Relaxed structures from a DFT study of interstitial Ti in InSe (R3m)

They can include metastable forms and reference structures, such as a clean host or a free molecule. Learned potentials proposed many of the starting structures, and made any amorphous part.

A periodic cell (In24Se24Ti, charge +4), relaxed in r2SCAN+rVV10:
49
Lattice="-8.0384 2.3205 -8.4174 -2.0096 -8.1217 -8.4174 -10.048 1.1602 8.4174" pbc="T T T"
In -10.021 -5.799 -14.053
Se -10.018 -3.471 -12.791
Se -6.044 -5.843 -9.764
Se -8.065 -2.329 -9.755
Se -10.073 -5.8 -9.737
Se -12.203 -2.222 -9.675
In -16.045 -4.666 -8.471
In -12.102 -4.671 -8.458
In -8.04 -4.657 -8.541
In -10.016 -1.122 -8.501
In -14.082 -1.122 -8.077
In -6.004 -1.034 -5.769
In -8.113 -4.727 -5.742
In -3.917 -4.697 -5.744
In -16.063 -4.61 -5.662
In -10.171 -1.122 -5.663
In -12.071 2.106 -5.71
In -12.073 -4.608 -5.648
In -14.075 -1.159 -5.305
Se -14.071 -5.806 -4.373
Se -10.063 -5.805 -4.386
Se -7.9 -2.392 -4.371
Se -5.996 1.163 -4.356
Se -6.003 -5.716 -4.311
Se -16.136 -2.361 -4.272
Se -4.124 -2.381 -4.33
Se -10.03 1.163 -4.342
Se -11.983 -2.361 -4.25
Se -14.061 1.255 -4.248
Ti -6.007 -3.531 -3.091
Se -12.029 -4.657 -1.315
Se -7.869 -4.544 -1.281
Se -6.057 -1.294 -1.269
Se -14.093 -1.183 -1.35
Se -10.07 -1.141 -1.344
Se -1.968 -1.15 -1.331
Se -12.056 2.305 -1.343
Se -16.076 2.373 -1.332
In -16.089 0.025 -0.155
In -14.076 -3.508 -0.135
In -10.055 -3.432 -0.064
In -12.107 -0.022 -0.089
In -3.985 -0.025 -0.112
In -12.03 -6.945 0.001
In -8.107 0.004 -0.034
In -10.004 -3.497 2.742
In -11.922 0.067 2.721
In -8.029 -0.018 2.774
Se -10.045 -1.187 4.042

A periodic cell (In24Se24Ti, charge +2, atomic moments summing to 1.6 μB), relaxed in r2SCAN+rVV10:
49
Lattice="-8.0384 2.3205 -8.4174 -2.0096 -8.1217 -8.4174 -10.048 1.1602 8.4174" pbc="T T T"
In -10.02 -5.796 -14.074
Se -10.059 -3.469 -12.817
Se -6.045 -5.854 -9.795
Se -10.075 -5.813 -9.778
Se -8.083 -2.324 -9.788
Se -12.165 -2.249 -9.607
In -8.046 -4.658 -8.551
In -16.053 -4.688 -8.453
In -12.083 -4.696 -8.458
In -10.004 -1.132 -8.448
In -14.07 -1.152 -8.04
In -8.06 -4.686 -5.779
In -3.962 -4.675 -5.796
In -6.028 -1.099 -5.803
In -16.067 -4.638 -5.653
In -12.051 -4.634 -5.661
In -10.096 -1.131 -5.636
In -12.05 2.246 -5.642
In -14.064 -1.154 -5.286
Se -7.955 -2.368 -4.454
Se -4.087 -2.361 -4.463
Se -14.055 -5.798 -4.376
Se -10.021 -5.788 -4.414
Se -5.998 -5.739 -4.442
Se -6.012 1.13 -4.397
Se -10.017 1.169 -4.354
Se -16.148 -2.364 -4.293
Se -11.975 -2.371 -4.277
Se -14.071 1.257 -4.276
Ti -6.011 -3.453 -2.81
Se -12.007 -4.664 -1.354
Se -14.078 -1.18 -1.375
Se -16.066 2.367 -1.355
Se -10.083 -1.153 -1.329
Se -1.983 -1.157 -1.303
Se -12.062 2.289 -1.328
Se -7.913 -4.571 -1.204
Se -6.038 -1.273 -1.204
In -14.064 -3.521 -0.157
In -16.096 0.01 -0.162
In -12.022 -6.949 -0.025
In -10.074 -3.444 -0.038
In -12.114 -0.032 -0.045
In -8.115 0.014 -0.043
In -3.966 0.007 -0.035
In -10.043 -3.483 2.758
In -12.003 0.033 2.758
In -8.038 0.003 2.756
Se -10.04 -1.164 4.036

A periodic cell (In24Se24Ti, atomic moments summing to 1.7 μB), relaxed in r2SCAN+rVV10:
49
Lattice="-8.0384 2.3205 -8.4174 -2.0096 -8.1217 -8.4174 -10.048 1.1602 8.4174" pbc="T T T"
In -10.036 -5.798 -14.104
Se -9.975 -3.464 -12.864
Se -10.115 -5.762 -9.69
Se -6.032 -5.793 -9.726
Se -12.147 -2.254 -9.662
Se -8.122 -2.307 -9.715
In -16.08 -4.628 -8.534
In -8.058 -4.637 -8.498
In -12.136 -4.597 -8.427
In -10.117 -1.147 -8.375
In -8.037 -4.705 -5.724
In -3.963 -4.657 -5.705
In -16.038 -4.595 -5.726
In -5.989 -1.11 -5.75
In -12.05 -4.615 -5.646
In -10.083 -1.181 -5.562
In -12.071 2.294 -5.614
In -13.809 -1.164 -5.371
Se -10.049 -5.883 -4.493
Se -5.99 1.189 -4.453
Se -14.068 -5.804 -4.397
Se -5.985 -5.733 -4.366
Se -7.912 -2.381 -4.424
Se -4.068 -2.353 -4.387
Se -16.012 -2.335 -4.357
Se -10.023 1.177 -4.361
Se -14.046 1.251 -4.231
Se -11.856 -2.47 -4.103
Ti -6.186 -3.37 -2.459
Se -8.283 -4.859 -1.689
Se -5.966 -0.881 -1.56
Se -12.09 -4.668 -1.3
Se -14.059 -1.163 -1.315
Se -10.029 -1.177 -1.298
Se -2.034 -1.18 -1.273
Se -16.11 2.297 -1.327
Se -12.048 2.266 -1.299
In -9.964 -3.56 -0.141
In -14.078 -3.485 -0.058
In -16.114 -0.017 -0.103
In -7.988 -0.024 -0.099
In -12.055 -0.043 -0.013
In -4.032 0.009 -0.018
In -6.292 -3.347 0.289
In -9.927 -3.523 2.669
In -7.97 -0.097 2.689
In -12.027 -0.002 2.783
Se -10.011 -1.209 3.97
In -10.059 1.143 8.378

A periodic cell (In24Se24Ti, atomic moments summing to 2.8 μB), relaxed in r2SCAN+rVV10:
49
Lattice="-8.0384 2.3205 -8.4174 -2.0096 -8.1217 -8.4174 -10.048 1.1602 8.4174" pbc="T T T"
In -10.032 -5.809 -14.095
Se -10.034 -3.49 -12.83
Se -6.038 -5.837 -9.764
Se -10.098 -5.797 -9.703
Se -8.141 -2.338 -9.741
Se -12.28 -2.198 -9.48
In -8.045 -4.672 -8.508
In -16.046 -4.608 -8.499
In -12.105 -4.633 -8.404
In -10.099 -1.138 -8.404
In -3.964 -4.697 -5.766
In -5.99 -1.126 -5.808
In -8.004 -4.732 -5.73
In -16.043 -4.603 -5.691
In -12.014 -4.647 -5.62
In -10.061 -1.178 -5.598
In -12.05 2.291 -5.624
In -13.92 -1.212 -5.405
Se -7.894 -2.398 -4.463
Se -5.993 1.144 -4.454
Se -14.058 -5.805 -4.375
Se -9.996 -5.836 -4.406
Se -4.075 -2.389 -4.436
Se -10.012 1.151 -4.366
Se -5.95 -5.712 -4.332
Se -16.091 -2.348 -4.318
Se -14.043 1.208 -4.275
Se -11.871 -2.442 -4.178
Ti -6.017 -3.383 -2.684
Se -8.082 -4.674 -1.52
Se -6.015 -1.031 -1.526
Se -14.072 -1.183 -1.358
Se -12.02 -4.66 -1.333
Se -1.986 -1.169 -1.29
Se -10.085 -1.135 -1.292
Se -16.061 2.345 -1.345
Se -12.04 2.289 -1.292
In -16.119 -0.008 -0.164
In -14.063 -3.522 -0.123
In -9.986 -3.47 -0.071
In -12.027 -6.958 -0.039
In -12.119 -0.025 -0.011
In -8.039 -0.05 -0.042
In -4.026 -0.033 -0.037
In -6.475 -3.199 0.28
In -9.996 -3.519 2.723
In -7.984 -0.051 2.745
In -12.021 0.007 2.791
Se -10.021 -1.197 4.008

A periodic cell (In24Se24Ti, charge -2), relaxed in r2SCAN+rVV10:
49
Lattice="-8.0384 2.3205 -8.4174 -2.0096 -8.1217 -8.4174 -10.048 1.1602 8.4174" pbc="T T T"
In -10.129 -5.79 -14.165
Se -9.993 -3.42 -12.998
Se -11.922 -2.444 -10.614
Se -8.209 -2.268 -9.736
Se -6.131 -5.76 -9.648
Se -10.224 -5.664 -9.574
In -10.499 -1.194 -8.56
In -6.181 -1.156 -8.519
In -15.986 -4.638 -8.426
In -8.168 -4.527 -8.416
In -12.335 -4.279 -8.31
In -13.544 -1.575 -8.111
In -4.027 -4.643 -5.78
In -6.408 -1.113 -5.758
In -17.936 -1.201 -5.735
In -9.783 -1.174 -5.724
In -12.103 2.182 -5.712
In -11.918 -4.834 -5.564
In -8.106 -4.654 -5.624
In -16.079 -4.645 -5.628
In -13.998 -1.259 -5.414
Se -6.005 -5.836 -4.523
Se -4.246 -2.293 -4.545
Se -6.132 1.184 -4.465
Se -11.834 -2.397 -4.357
Se -10.076 1.219 -4.396
Se -14.144 -5.807 -4.258
Se -9.868 -5.963 -4.167
Se -16.139 -2.402 -4.233
Se -14.03 1.165 -4.247
Se -7.777 -2.583 -4.013
Ti -5.79 -3.335 -2.422
Se -6.055 -0.936 -1.532
Se -7.886 -4.639 -1.356
Se -2.029 -1.109 -1.413
Se -11.988 -4.604 -1.31
Se -14.101 -1.128 -1.284
Se -12.059 2.257 -1.289
Se -16.058 2.357 -1.296
Se -10.053 -1.093 -1.236
In -14.071 -3.476 -0.122
In -9.9 -3.452 -0.097
In -4.039 -0.05 -0.092
In -8.041 0.1 -0.005
In -12.109 0.017 0.051
In -7.932 -0.019 2.794
In -12.073 0.051 2.856
Se -10.015 -1.193 3.966
In -10.09 1.146 8.319

A periodic cell (In24Se24Ti, charge -2, atomic moments summing to 1.6 μB), relaxed in r2SCAN+rVV10:
49
Lattice="-8.0384 2.3205 -8.4174 -2.0096 -8.1217 -8.4174 -10.048 1.1602 8.4174" pbc="T T T"
In -10.119 -5.809 -14.15
Se -9.986 -3.443 -12.977
Se -11.923 -2.491 -10.56
Se -6.148 -5.718 -9.652
Se -8.251 -2.243 -9.729
Se -10.205 -5.689 -9.6
In -10.54 -1.095 -8.593
In -6.211 -1.163 -8.516
In -16.028 -4.652 -8.439
In -8.193 -4.503 -8.407
In -12.302 -4.443 -8.319
In -13.426 -1.812 -8.066
In -4.007 -4.66 -5.776
In -9.805 -1.175 -5.784
In -6.351 -1.121 -5.75
In -12.07 2.185 -5.738
In -11.911 -4.847 -5.553
In -8.111 -4.653 -5.621
In -16.088 -4.634 -5.644
In -14.016 -1.213 -5.445
Se -6.007 -5.845 -4.551
Se -4.183 -2.292 -4.573
Se -11.849 -2.394 -4.412
Se -10.068 1.198 -4.391
Se -6.113 1.17 -4.448
Se -14.148 -5.792 -4.275
Se -16.145 -2.377 -4.27
Se -14.021 1.187 -4.279
Se -9.864 -5.936 -4.131
Se -7.797 -2.552 -4.048
Ti -5.761 -3.28 -2.525
Se -2.033 -1.06 -1.454
Se -11.984 -4.595 -1.317
Se -14.125 -1.123 -1.278
Se -6.073 -1.008 -1.349
Se -16.09 2.346 -1.293
Se -12.093 2.257 -1.312
Se -7.827 -4.604 -1.223
Se -10.071 -1.096 -1.248
In -14.07 -3.476 -0.122
In -9.904 -3.444 -0.08
In -4.025 -0.001 -0.102
In -12.116 0.013 0.036
In -8.062 0.086 0.013
In -9.931 -3.478 2.691
In -7.96 0.016 2.81
In -12.041 0.069 2.835
Se -10.024 -1.17 4.014
In -10.106 1.165 8.328

A periodic cell (In24Se24Ti, charge -4), relaxed in r2SCAN+rVV10:
49
Lattice="-8.0384 2.3205 -8.4174 -2.0096 -8.1217 -8.4174 -10.048 1.1602 8.4174" pbc="T T T"
In -9.952 -5.726 -14.084
Se -10.066 -3.434 -12.845
Se -11.744 -1.998 -9.971
Se -9.956 -5.785 -9.869
Se -13.901 -5.554 -9.903
Se -5.934 -5.784 -9.702
Se -7.932 -2.422 -9.497
In -15.933 -4.467 -8.511
In -11.845 -4.439 -8.464
In -8.033 -4.807 -8.386
In -9.952 -1.34 -8.201
In -14.134 -1.117 -5.827
In -6.028 -1.013 -5.764
In -15.58 -4.862 -5.725
In -4.044 -4.692 -5.721
In -12.567 -4.673 -5.599
In -8.173 -4.702 -5.621
In -10.161 -1.186 -5.48
Se -16.06 -2.42 -4.638
Se -10.269 -5.688 -4.465
Se -8.029 -2.274 -4.488
Se -14.41 1.164 -4.513
Se -10.086 1.249 -4.503
Se -5.895 1.253 -4.504
Se -6.098 -5.861 -4.433
Se -12.227 -2.21 -4.362
Se -4.637 -2.613 -4.237
Ti -2.419 -2.054 -3.171
Se -7.827 -4.544 -1.562
Se -12.076 -4.556 -1.453
Se -5.921 -1.051 -1.472
Se -14.005 -1.069 -1.382
Se -15.957 2.445 -1.384
Se -9.975 -1.148 -1.292
Se -1.897 -1.154 -0.802
In -5.869 -3.379 -0.24
In -13.973 -3.36 -0.083
In -15.947 0.126 -0.102
In -11.938 0.29 -0.14
In -11.755 -6.716 0
In -9.903 -3.573 -0.049
In -7.931 0.063 0.039
In -4.122 0.069 0.055
In -11.718 -0.649 2.476
In -10.047 -3.165 2.829
In -8.703 -0.023 2.83
In -4.271 -0.05 2.81
Se -12.25 1.351 4.4
Se -10.139 -1.404 5.075

A periodic cell (In24Se24Ti, charge -4, atomic moments summing to 1.5 μB), relaxed in r2SCAN+rVV10:
49
Lattice="-8.0384 2.3205 -8.4174 -2.0096 -8.1217 -8.4174 -10.048 1.1602 8.4174" pbc="T T T"
In -9.929 -5.738 -14.06
Se -10.135 -3.453 -12.826
Se -13.883 -5.53 -9.963
Se -9.938 -5.796 -9.886
Se -11.776 -2.019 -9.937
Se -5.931 -5.828 -9.733
Se -7.954 -2.448 -9.482
In -15.88 -4.564 -8.486
In -11.831 -4.473 -8.488
In -8.013 -4.828 -8.4
In -9.961 -1.352 -8.185
In -4.09 -4.73 -5.767
In -14.161 -1.077 -5.77
In -6.044 -1.022 -5.754
In -15.542 -4.837 -5.702
In -8.204 -4.707 -5.644
In -12.583 -4.572 -5.635
In -10.158 -1.198 -5.465
Se -16.109 -2.392 -4.638
Se -10.327 -5.645 -4.483
Se -8.031 -2.304 -4.468
Se -14.423 1.219 -4.499
Se -5.866 1.248 -4.492
Se -10.07 1.251 -4.515
Se -6.141 -5.843 -4.427
Se -4.56 -2.62 -4.353
Se -12.235 -2.162 -4.316
Ti -2.39 -2.08 -3.14
Se -5.851 -1.108 -1.511
Se -11.989 -4.561 -1.373
Se -7.886 -4.553 -1.385
Se -14.069 -1.117 -1.44
Se -15.939 2.436 -1.361
Se -9.943 -1.089 -1.326
Se -1.872 -1.17 -0.766
In -5.853 -3.373 -0.175
In -11.996 0.292 -0.208
In -13.985 -3.388 -0.116
In -15.958 0.094 -0.099
In -11.758 -6.769 0.024
In -9.923 -3.394 0.006
In -7.848 0.051 0.029
In -4.112 0.049 0.06
In -11.686 -0.577 2.407
In -8.748 0.039 2.796
In -4.275 -0.035 2.821
In -10.178 -3.16 2.862
Se -12.198 1.362 4.31
Se -10.052 -1.481 5.035

A periodic cell (In24Se24Ti, charge -3, atomic moments summing to 0.8 μB), relaxed in r2SCAN+rVV10:
49
Lattice="-8.0384 2.3205 -8.4174 -2.0096 -8.1217 -8.4174 -10.048 1.1602 8.4174" pbc="T T T"
In -10.118 -5.818 -14.194
Se -9.966 -3.453 -13.036
Se -11.86 -2.509 -10.644
Se -8.201 -2.271 -9.726
Se -10.23 -5.661 -9.561
Se -6.134 -5.74 -9.619
In -10.571 -1.188 -8.615
In -6.181 -1.168 -8.513
In -16.001 -4.602 -8.428
In -8.188 -4.519 -8.393
In -12.337 -4.223 -8.336
In -13.53 -1.528 -8.095
In -4.01 -4.656 -5.768
In -9.779 -1.194 -5.789
In -6.409 -1.131 -5.756
In -17.909 -1.194 -5.742
In -12.106 2.156 -5.725
In -11.903 -4.837 -5.593
In -8.102 -4.651 -5.598
In -16.078 -4.623 -5.628
In -14.043 -1.261 -5.408
Se -5.993 -5.865 -4.54
Se -4.225 -2.303 -4.546
Se -6.126 1.17 -4.477
Se -11.831 -2.398 -4.384
Se -10.066 1.198 -4.42
Se -14.144 -5.792 -4.264
Se -16.172 -2.415 -4.185
Se -14.028 1.173 -4.23
Se -9.868 -5.956 -4.138
Se -7.757 -2.575 -3.997
Ti -5.728 -3.303 -2.42
Se -6.102 -0.923 -1.479
Se -7.89 -4.628 -1.368
Se -2.056 -1.096 -1.447
Se -11.995 -4.602 -1.306
Se -14.091 -1.13 -1.271
Se -16.058 2.347 -1.293
Se -12.063 2.268 -1.265
Se -10.07 -1.091 -1.22
In -14.066 -3.478 -0.106
In -9.876 -3.467 -0.097
In -4.064 -0.053 -0.101
In -8.054 0.106 0.01
In -12.107 0.024 0.067
In -7.938 -0.006 2.811
In -12.067 0.054 2.867
Se -10.019 -1.197 3.986
In -10.109 1.133 8.293

A periodic cell (In24Se24Ti, charge -1, atomic moments summing to 0.9 μB), relaxed in r2SCAN+rVV10:
49
Lattice="-8.0384 2.3205 -8.4174 -2.0096 -8.1217 -8.4174 -10.048 1.1602 8.4174" pbc="T T T"
In -10.11 -5.82 -14.154
Se -10.028 -3.49 -12.908
Se -11.993 -2.661 -10.26
Se -10.069 -5.796 -9.674
Se -6.064 -5.743 -9.71
Se -8.189 -2.238 -9.727
In -12.1 -4.589 -8.468
In -8.088 -4.535 -8.474
In -6.156 -1.158 -8.485
In -10.419 -1.102 -8.533
In -16.029 -4.655 -8.399
In -13.377 -0.955 -8.106
In -4.027 -4.7 -5.726
In -8.051 -4.635 -5.694
In -12.065 -4.538 -5.659
In -9.819 -1.2 -5.704
In -6.217 -1.186 -5.697
In -16.121 -4.637 -5.611
In -14.126 -1.27 -5.444
Se -14.063 -5.779 -4.378
Se -10.067 -5.81 -4.445
Se -6.039 -5.834 -4.443
Se -4.114 -2.371 -4.434
Se -6.109 1.14 -4.438
Se -10.089 1.195 -4.423
Se -11.923 -2.31 -4.31
Se -14.067 1.18 -4.305
Se -16.218 -2.405 -4.212
Se -7.786 -2.57 -4.078
Ti -5.918 -3.461 -2.391
Se -6.097 -0.916 -1.585
Se -2.01 -1.07 -1.434
Se -12.003 -4.599 -1.315
Se -14.117 -1.145 -1.281
Se -10.076 -1.129 -1.275
Se -12.074 2.246 -1.257
Se -16.052 2.349 -1.287
Se -7.86 -4.615 -1.183
In -14.06 -3.486 -0.078
In -9.955 -3.457 -0.061
In -4.057 -0.017 -0.14
In -12.114 -0.045 0.035
In -8.026 -0.012 -0.034
In -9.992 -3.515 2.721
In -4.069 -0.125 2.679
In -12.042 0.003 2.832
In -7.996 -0.032 2.755
Se -10.023 -1.19 4.019
In -10.076 1.171 8.325

A periodic cell (In24Se24Ti, charge -1, atomic moments summing to 2.2 μB), relaxed in r2SCAN+rVV10:
49
Lattice="-8.0384 2.3205 -8.4174 -2.0096 -8.1217 -8.4174 -10.048 1.1602 8.4174" pbc="T T T"
In -10.077 -5.833 -14.132
Se -10.049 -3.501 -12.889
Se -11.959 -2.616 -10.135
Se -10.065 -5.825 -9.683
Se -6.067 -5.727 -9.74
Se -8.2 -2.241 -9.725
In -12.117 -4.637 -8.485
In -8.095 -4.545 -8.48
In -6.149 -1.163 -8.505
In -10.374 -1.047 -8.497
In -16.039 -4.638 -8.411
In -13.281 -0.878 -8.103
In -4.019 -4.697 -5.752
In -8.059 -4.652 -5.697
In -12.062 -4.585 -5.682
In -9.925 -1.214 -5.688
In -6.133 -1.18 -5.716
In -12.079 2.202 -5.72
In -16.13 -4.654 -5.625
In -14.193 -1.253 -5.51
Se -14.067 -5.779 -4.38
Se -10.063 -5.798 -4.406
Se -6.03 -5.808 -4.443
Se -4.108 -2.392 -4.421
Se -12.003 -2.323 -4.36
Se -6.09 1.116 -4.396
Se -10.062 1.167 -4.406
Se -14.069 1.179 -4.34
Se -7.828 -2.509 -4.179
Se -16.239 -2.401 -4.244
Ti -5.927 -3.486 -2.504
Se -1.986 -1.06 -1.42
Se -6.036 -1.027 -1.392
Se -11.996 -4.604 -1.326
Se -14.111 -1.142 -1.303
Se -10.076 -1.139 -1.286
Se -12.098 2.235 -1.283
Se -16.052 2.344 -1.299
Se -7.91 -4.63 -1.164
In -12.053 -6.94 -0.081
In -14.053 -3.482 -0.107
In -3.981 0.049 -0.102
In -9.952 -3.463 -0.049
In -12.11 -0.045 0.025
In -8.051 -0.023 -0.015
In -10.038 -3.493 2.729
In -12.059 0.004 2.827
In -8.026 -0.008 2.771
Se -10.041 -1.175 4.042

A periodic cell (In24Se24Ti, charge +1, atomic moments summing to 2.2 μB), relaxed in r2SCAN+rVV10:
49
Lattice="-8.0384 2.3205 -8.4174 -2.0096 -8.1217 -8.4174 -10.048 1.1602 8.4174" pbc="T T T"
In -10.034 -5.81 -14.1
Se -10.074 -3.489 -12.834
Se -6.049 -5.861 -9.799
Se -8.112 -2.331 -9.783
Se -10.093 -5.824 -9.747
Se -12.158 -2.259 -9.656
In -8.047 -4.666 -8.549
In -10.049 -1.115 -8.451
In -16.047 -4.662 -8.45
In -12.089 -4.663 -8.438
In -14.048 -1.123 -8.08
In -8.018 -4.723 -5.775
In -3.982 -4.683 -5.811
In -6.019 -1.123 -5.832
In -16.077 -4.641 -5.655
In -12.039 -4.636 -5.644
In -10.048 -1.157 -5.642
In -12.049 2.294 -5.633
In -14.058 -1.149 -5.326
Se -7.905 -2.414 -4.474
Se -4.107 -2.383 -4.463
Se -14.061 -5.797 -4.373
Se -10.005 -5.784 -4.395
Se -5.971 -5.71 -4.384
Se -6.028 1.114 -4.424
Se -10.023 1.157 -4.382
Se -16.147 -2.363 -4.304
Se -11.97 -2.358 -4.292
Se -14.058 1.25 -4.273
Ti -6.032 -3.422 -2.756
Se -11.985 -4.659 -1.363
Se -14.068 -1.179 -1.381
Se -16.044 2.377 -1.371
Se -10.078 -1.137 -1.302
Se -1.974 -1.139 -1.327
Se -12.057 2.292 -1.308
Se -7.932 -4.561 -1.195
Se -6.054 -1.231 -1.23
In -14.059 -3.532 -0.175
In -16.107 0.012 -0.189
In -12.011 -6.952 -0.05
In -10.065 -3.434 -0.023
In -12.118 -0.028 -0.023
In -8.107 0.006 0.006
In -3.975 -0.013 -0.027
In -10.055 -3.489 2.768
In -12.046 0.015 2.787
In -8.043 -0.001 2.8
Se -10.061 -1.171 4.053

A periodic cell (In24Se24Ti, charge +3, atomic moments summing to 0.9 μB), relaxed in r2SCAN+rVV10:
49
Lattice="-8.0384 2.3205 -8.4174 -2.0096 -8.1217 -8.4174 -10.048 1.1602 8.4174" pbc="T T T"
In -10.019 -5.793 -14.066
Se -10.045 -3.46 -12.819
Se -6.051 -5.864 -9.791
Se -10.074 -5.808 -9.786
Se -8.085 -2.332 -9.785
Se -12.172 -2.226 -9.632
In -16.045 -4.699 -8.46
In -12.092 -4.701 -8.479
In -8.048 -4.665 -8.546
In -9.982 -1.119 -8.441
In -14.061 -1.123 -8.041
In -8.072 -4.695 -5.772
In -3.974 -4.701 -5.78
In -6.034 -1.085 -5.794
In -16.065 -4.633 -5.656
In -12.058 -4.623 -5.677
In -10.108 -1.122 -5.618
In -12.049 2.225 -5.631
In -14.067 -1.146 -5.271
Se -14.055 -5.798 -4.382
Se -10.043 -5.795 -4.427
Se -6.019 -5.727 -4.385
Se -7.939 -2.385 -4.417
Se -4.112 -2.38 -4.407
Se -6.006 1.136 -4.389
Se -16.141 -2.368 -4.289
Se -11.981 -2.373 -4.275
Se -10.013 1.175 -4.335
Se -14.075 1.266 -4.267
Ti -5.985 -3.444 -2.847
Se -14.094 -1.187 -1.371
Se -16.068 2.369 -1.35
Se -12.012 -4.667 -1.338
Se -7.873 -4.552 -1.251
Se -6.03 -1.278 -1.257
Se -1.977 -1.154 -1.304
Se -10.092 -1.149 -1.342
Se -12.066 2.274 -1.338
In -14.08 -3.523 -0.153
In -16.104 0.007 -0.166
In -10.074 -3.432 -0.05
In -12.128 -0.045 -0.053
In -8.121 0.014 -0.062
In -12.019 -6.951 -0.013
In -3.953 0.004 -0.034
In -8.034 -0.001 2.744
In -10.023 -3.491 2.751
In -11.982 0.041 2.755
Se -10.037 -1.172 4.027

A periodic cell (In24Se24Ti, charge +3, atomic moments summing to 0.9 μB), relaxed in r2SCAN+rVV10:
49
Lattice="-8.0384 2.3205 -8.4174 -2.0096 -8.1217 -8.4174 -10.048 1.1602 8.4174" pbc="T T T"
In -10.02 -5.783 -14.074
Se -10.044 -3.455 -12.812
Se -6.052 -5.853 -9.773
Se -10.07 -5.805 -9.752
Se -8.069 -2.328 -9.781
Se -12.181 -2.255 -9.638
In -16.051 -4.688 -8.463
In -8.042 -4.649 -8.534
In -9.996 -1.137 -8.47
In -12.098 -4.704 -8.447
In -14.079 -1.142 -8.063
In -8.088 -4.671 -5.753
In -3.942 -4.656 -5.769
In -6.026 -1.06 -5.795
In -16.064 -4.625 -5.661
In -12.049 2.156 -5.685
In -12.067 -4.63 -5.649
In -10.11 -1.149 -5.642
In -14.065 -1.159 -5.296
Se -14.069 -5.805 -4.369
Se -10.037 -5.792 -4.405
Se -6.005 -5.727 -4.371
Se -7.919 -2.359 -4.404
Se -4.119 -2.346 -4.402
Se -10.013 1.162 -4.357
Se -6.008 1.161 -4.389
Se -16.136 -2.364 -4.287
Se -11.977 -2.368 -4.268
Se -14.056 1.256 -4.267
Ti -5.989 -3.57 -2.934
Se -14.093 -1.171 -1.362
Se -16.073 2.389 -1.365
Se -12.036 -4.647 -1.331
Se -6.048 -1.292 -1.254
Se -1.971 -1.164 -1.32
Se -10.083 -1.141 -1.33
Se -12.061 2.28 -1.329
Se -7.896 -4.559 -1.247
In -16.1 0.043 -0.159
In -14.088 -3.498 -0.14
In -10.076 -3.433 -0.052
In -3.969 -0.018 -0.084
In -12.027 -6.939 -0.021
In -12.12 -0.036 -0.044
In -8.111 0.007 -0.04
In -10.017 -3.488 2.75
In -11.975 0.033 2.763
In -8.025 -0.002 2.762
Se -10.028 -1.175 4.038

A periodic cell (In24Se24Ti, atomic moments summing to 1.6 μB), relaxed in r2SCAN+rVV10:
49
Lattice="-8.0384 2.3205 -8.4174 -2.0096 -8.1217 -8.4174 -10.048 1.1602 8.4174" pbc="T T T"
In -10.293 -5.999 -13.955
Se -10.05 -3.523 -12.766
Se -10.028 -5.832 -9.724
Se -6.032 -5.812 -9.715
Se -8.02 -2.383 -9.707
Se -11.985 -2.329 -9.722
In -12.053 -4.667 -8.496
In -16.002 -4.607 -8.454
In -8.043 -4.687 -8.414
In -4.024 -4.68 -8.437
In -13.968 -1.151 -8.45
In -9.978 -1.17 -8.424
In -6.042 -1.19 -8.435
In -18.987 -4.067 -7.795
In -16.16 -4.703 -5.663
In -12.104 -4.687 -5.716
In -18.115 -1.353 -5.718
In -14.061 -1.211 -5.669
In -7.998 -4.664 -5.613
In -4.002 -4.71 -5.642
In -10.108 -1.228 -5.635
In -6.025 -1.179 -5.638
Se -10.1 -5.879 -4.408
Se -6.022 -5.867 -4.365
Se -16.07 -2.38 -4.415
Se -12.1 -2.427 -4.366
Se -4.023 -2.379 -4.386
Se -8.048 -2.348 -4.368
Se -14.124 1.105 -4.391
Se -13.966 -5.962 -4.339
Se -6.021 1.094 -4.325
Se -10.291 0.995 -4.219
Se -10.014 -1.168 -1.359
Se -12.035 -4.654 -1.295
Se -7.912 -4.627 -1.35
Se -14.07 -1.197 -1.29
Se -5.968 -1.166 -1.308
Se -16.046 2.28 -1.335
Se -12.033 2.263 -1.338
Se -1.844 -1.114 -1.077
In -9.92 -3.478 -0.081
In -12.03 -0.053 -0.06
In -8.014 -0.042 -0.071
In -3.954 0.003 -0.03
In -12.056 -0.122 2.729
In -8.065 -0.095 2.71
In -4.069 -0.072 2.755
Se -10.037 -1.148 4.11
Ti -10.069 1.084 5.784

A periodic cell (In24Se24Ti, atomic moments summing to 2.8 μB), relaxed in r2SCAN+rVV10:
49
Lattice="-8.0384 2.3205 -8.4174 -2.0096 -8.1217 -8.4174 -10.048 1.1602 8.4174" pbc="T T T"
In -10.08 -5.866 -13.826
Se -10.018 -3.459 -12.707
Se -10.045 -5.841 -9.722
Se -6.045 -5.828 -9.684
Se -8.03 -2.413 -9.695
Se -11.998 -2.309 -9.727
In -12.092 -4.662 -8.516
In -14.012 -1.183 -8.451
In -8.066 -4.711 -8.39
In -4.033 -4.676 -8.423
In -16.18 -4.627 -8.446
In -9.978 -1.21 -8.4
In -6.052 -1.196 -8.433
In -19.707 -4.497 -8.15
In -12.084 -4.651 -5.738
In -14.047 -1.202 -5.668
In -16.057 -4.693 -5.634
In -7.993 -4.669 -5.584
In -3.992 -4.683 -5.626
In -18.073 -1.251 -5.646
In -10.049 -1.208 -5.609
In -6.012 -1.176 -5.631
In -12.036 2.26 -5.617
Se -10.117 -5.888 -4.422
Se -16.051 -2.359 -4.379
Se -12.068 -2.389 -4.376
Se -3.984 -2.347 -4.377
Se -14.073 1.112 -4.393
Se -13.915 -5.95 -4.323
Se -5.999 -5.856 -4.34
Se -8.018 -2.351 -4.335
Se -5.959 1.104 -4.29
Se -10.135 1.049 -4.241
Se -15.993 2.176 -1.497
Se -12.063 -4.571 -1.389
Se -7.979 -4.639 -1.331
Se -14.084 -1.2 -1.281
Se -10.038 -1.224 -1.318
Se -5.926 -1.19 -1.309
Se -12.118 2.305 -1.298
Se -1.798 -1.107 -1.079
In -8.001 -0.073 -0.109
In -12.051 -0.03 -0.08
In -10.003 -3.554 -0.034
In -3.954 -0.002 0.016
In -12.045 -0.074 2.699
In -8.001 -0.08 2.669
Se -10.014 -1.123 4.053
Ti -9.956 1.149 5.794
